Relaxed structures: TiCrMnAl

Films of TiCrMnAl with (110) faces were cut to different thicknesses. Each has the bulk's composition, and bare surfaces. The in-plane lattice was held at the bulk's, and all atoms relaxed.

TiCrMnAl (F-43m), spin-polarized, relaxed in PBEsol:
{"group": "F-43m", "cell": {"a": 5.958}, "sites": [["Al", "4b", 0, 0, 0.5], ["Cr", "4c", 0.25, 0.25, 0.25], ["Mn", "4d", 0.25, 0.25, 0.75], ["Ti", "4a", 0, 0, 0]]}

The (110) surface of TiCrMnAl (F-43m), 4.2 Å film, spin-polarized, relaxed in r2SCAN (doubtful):
8
Lattice="6.0498 0 0 0 4.2778 0 0 0 15.1066" pbc="T T F"
Ti 3.014 2.139 6.385
Cr 4.593 0 6.519
Al 0.012 2.139 6.483
Mn 1.456 0 6.58
Mn 4.481 2.139 8.527
Al 3.036 0 8.623
Cr 1.568 2.139 8.587
Ti 6.039 0 8.721

The (110) surface of TiCrMnAl (F-43m), 4.2 Å film, spin-polarized, relaxed in PBEsol:
8
Lattice="5.9582 0 0 0 4.2131 0 0 0 15.1066" pbc="T T F"
Al 0.04 2.107 6.428
Cr 4.518 0 6.554
Ti 2.96 2.107 6.55
Mn 1.419 0 6.723
Mn 4.398 2.107 8.383
Ti 5.939 0 8.556
Cr 1.539 2.107 8.552
Al 3.019 0 8.679

The (110) surface of TiCrMnAl (F-43m), 6.3 Å film, spin-polarized, relaxed in r2SCAN (doubtful):
12
Lattice="6.0498 0 0 0 4.2778 0 0 0 17.2131" pbc="T T F"
Mn 1.482 0 6.434
Cr 4.569 0 6.435
Ti 3.091 2.139 6.483
Al 6.035 2.139 6.503
Al 3.032 0 8.607
Ti 5.993 0 8.607
Cr 1.531 2.139 8.607
Mn 4.462 2.139 8.607
Ti 3.091 2.139 10.73
Al 6.035 2.139 10.71
Mn 1.482 0 10.779
Cr 4.569 0 10.778

The (110) surface of TiCrMnAl (F-43m), 6.3 Å film, spin-polarized, relaxed in PBEsol (doubtful):
12
Lattice="5.9582 0 0 0 4.2131 0 0 0 17.2131" pbc="T T F"
Cr 4.505 0 6.511
Mn 1.448 0 6.579
Al 0.006 2.107 6.553
Ti 2.994 2.107 6.639
Al 2.997 0 8.607
Ti 5.94 0 8.607
Cr 1.517 2.107 8.607
Mn 4.411 2.107 8.607
Mn 1.448 0 10.634
Ti 2.994 2.107 10.574
Cr 4.505 0 10.702
Al 0.006 2.107 10.66

The (110) surface of TiCrMnAl (F-43m), 8.4 Å film, spin-polarized, relaxed in r2SCAN (doubtful):
16
Lattice="6.0498 0 0 0 4.2778 0 0 0 19.3197" pbc="T T F"
Mn 1.481 0 6.42
Cr 4.598 0 6.422
Al 0.005 2.139 6.487
Ti 3.089 2.139 6.531
Al 3.013 0 8.593
Ti 6.012 0 8.594
Cr 1.5 2.139 8.592
Mn 4.502 2.139 8.577
Mn 1.477 0 10.743
Cr 4.525 0 10.727
Ti 2.987 2.139 10.726
Al 6.038 2.139 10.726
Ti 0.064 0 12.789
Al 3.03 0 12.833
Cr 1.573 2.139 12.898
Mn 4.505 2.139 12.9

The (110) surface of TiCrMnAl (F-43m), 8.4 Å film, spin-polarized, relaxed in PBEsol:
16
Lattice="5.9582 0 0 0 4.2131 0 0 0 19.3197" pbc="T T F"
Cr 4.516 0 6.535
Al 0.009 2.107 6.515
Mn 1.446 0 6.59
Ti 3.015 2.107 6.647
Cr 1.494 2.107 8.579
Mn 4.425 2.107 8.575
Al 2.979 0 8.662
Ti 5.949 0 8.652
Mn 1.446 0 10.744
Cr 4.473 0 10.741
Al 0 2.107 10.658
Ti 2.97 2.107 10.667
Ti 0.036 0 12.673
Mn 4.425 2.107 12.73
Al 2.988 0 12.804
Cr 1.537 2.107 12.785
